Magnetic moments of Rb3Co2F9 (P63/mmc)

The starting structure is that of Cs3Fe2F9 (P63/mmc), with Fe replaced by Co, and Cs replaced by Rb.

VASP relaxed the atoms and the lattice in PBE+U, with PBE PAW potentials (F, Co, Rb_sv), a 520 eV cutoff, Gaussian smearing of 0.05 eV, U = 3.32 eV on Co d and 4×4×2 k-points along the computed cell's own vectors. r2SCAN was run once at that geometry, with no U, from the same starting spins. The spins are collinear and spin–orbit coupling is left out, so no moment has an orbital part. An atom's moment is the part within a sphere round it, so the atoms' moments needn't add up to the cell's. In a test, such moments on V to Ni lay typically 0.2 to 0.4 μB from measured ordered moments. In a test, a search of spin orders like the one below ended with antiparallel spins for three in four known antiferromagnets, and with parallel ones for seven in eight ferromagnets.

Computing times, on virtual CPUs of a shared Intel Xeon server
Method | k-points | Work | Runs | Total CPU time
PBE+U (VASP) | 4×4×2 | 1 cell of 28 atoms, relaxed | 11 | 6.9 h
r2SCAN (VASP) | 4×4×2 | 1 cell of 28 atoms, fixed geometry | 1 | 1.8 h
A total includes any relaxation, mostly from another method's geometry, and further runs for band edges, spin states, other properties or references, whose cells and meshes can differ.

The PBE+U formation energy is against the pure elements, each relaxed by the same method but with no U on Co. It includes the fitted corrections of Wang et al. (2021) that the Materials Project uses: −0.462 eV for each F and −1.638 eV for each Co. In a test on known compounds, such values lay typically 0.05 eV per atom from measured enthalpies, and over 0.18 in one case of ten. It doesn't show whether the crystal is stable against other compounds.

Property | Method and value
Net spin moment of the 28-atom cell | PBE+U gives 16.00 μB, r2SCAN gives 16.00 μB
Formation energy | PBE+U gives −2.632 eV/atom
Volume | PBE+U gives 16.94 Å³ per atom

In PBE+U the state given has parallel spins, and a gap at the computed k-points. Its spins started with sizes of 4 μB on Co. The crystal was first relaxed from a start with parallel spins, and two other patterns of signs were then tried at that geometry. The first state is the one given. The nearest other had antiparallel spins that cancel, and lay within 1 meV per atom of Co of it, above or below. So small a difference leaves the true order open. The same was done from low starting moments on Co, which ended 64 meV per atom higher, with no moment on Co. The relaxation kept the symmetry of the atoms and their starting spins. Any distortions of under 0.02 Å were then averaged out.

The crystal is hexagonal (P63/mmc). Its 28-atom cell in POSCAR format:
Rb3Co2F9
1.0
6.128 0 0
-3.064 5.307 0
0 0 14.588
F Co Rb
18 4 6
Direct
0.2828 0.1414 0.75
0.1414 0.2828 0.25
0.1414 0.8586 0.25
0.8586 0.1414 0.75
0.8586 0.7172 0.75
0.7172 0.8586 0.25
0.3101 0.155 0.0948
0.155 0.3101 0.5948
0.155 0.845 0.5948
0.845 0.155 0.0948
0.845 0.6899 0.0948
0.6899 0.845 0.9052
0.155 0.3101 0.9052
0.6899 0.845 0.5948
0.155 0.845 0.9052
0.845 0.155 0.4052
0.3101 0.155 0.4052
0.845 0.6899 0.4052
0 0 0.6538
0 0 0.1538
0 0 0.3462
0 0 0.8462
0.6667 0.3333 0.25
0.3333 0.6667 0.75
0.6667 0.3333 0.9328
0.3333 0.6667 0.4328
0.3333 0.6667 0.0672
0.6667 0.3333 0.5672

Spin moments in μB, in the same order of atoms:
PBE+U: 0.13 0.13 0.13 0.13 0.13 0.13 0.16 0.16 0.16 0.16 0.16 0.16 0.16 0.16 0.16 0.16 0.16 0.16 3.23 3.23 3.23 3.23 0.00 0.00 0.00 0.00 0.00 0.00
r2SCAN: 0.14 0.14 0.14 0.14 0.14 0.14 0.18 0.18 0.18 0.18 0.18 0.18 0.18 0.18 0.18 0.18 0.18 0.18 3.19 3.19 3.19 3.19 0.00 0.00 0.00 0.00 0.00 0.00